Ti4Mo3 (R-3m)

The starting structure is a calculated one from the Alexandria database (agm003290251).

How was it computed?
We optimised the atoms and lattice with plane-wave r2SCAN in our DFT code, keeping the symmetry. We then ran the hybrid HSE06 (our DFT code) on the result. For comparison we relaxed it with PBEsol (our DFT code) and the machine-learned potential SevenNet-l3i5.

Computing times, on virtual CPUs of a shared AMD EPYC server
Method | k-points | One run
r2SCAN (our DFT code) | 10×10×10 | 78 s on 1 CPU
r2SCAN (VASP) | 10×10×10 | not given
PBEsol (our DFT code) | 10×10×10 | 51 s on 1 CPU
r2SCAN+SOC (our DFT code) | 10×10×10 | 78 s on 2 CPUs
HSE06 (our DFT code) | 10×10×10 | 39 s on 16 CPUs
HSEsol (our DFT code) | 10×10×10 | 43 s on 16 CPUs
SevenNet-l3i5 | n/a | under 1 s on 1 CPU
One run is the wall time to compute the 7-atom cell from scratch, at fixed geometry with those k-points, plus any analysis of its bands, orbitals and charges, which differs between methods.

HSE06 tends to make a metal's bands too wide and its moments too large, so a GGA is often nearer to measurement. The density of states is a broadened average over interpolated bands, and can be 20% or more from the value at the Fermi level itself.

Where are the atoms?
The crystal is trigonal (R-3m). Its primitive cell in POSCAR format:
Ti4Mo3
1.0
4.4446 0 0
-2.2223 -3.8492 0
0 2.5661 -6.5731
Ti Mo
4 3
Direct
0.7099 0.4197 0.1296
0.2901 0.5803 0.8704
0.5693 0.1385 0.7078
0.4307 0.8615 0.2922
0 0 0
0.8551 0.7102 0.5653
0.1449 0.2898 0.4347

What is known of its stability?
At 0 K, PBEsol finds no imaginary vibration at the zone centre.

What does the calculation predict?
Property | r2SCAN | HSE06 | PBEsol | SevenNet-l3i5
Formation energy (eV/atom) | −0.050 | n/a | −0.064 | −0.162
Volume per atom (Å³) | 16.06 | n/a | 15.58 | 16.09
Bulk modulus (GPa) | n/a | n/a | 176 | 178
Density of states at E_F (states/eV per atom) | 1.51 | 0.96 | 1.65 | n/a
Shear modulus (GPa) | n/a | n/a | 41 | 21
Debye temperature from elasticity (K) | n/a | n/a | 320 | 232
Highest phonon at Γ (cm⁻¹) | n/a | n/a | 240 | 280

It has no band gap in r2SCAN, and the states at the Fermi level are mainly Ti d and Mo d. It has none in HSE06 or HSEsol either. The force field EAM disagrees on the shear modulus, giving 65 GPa.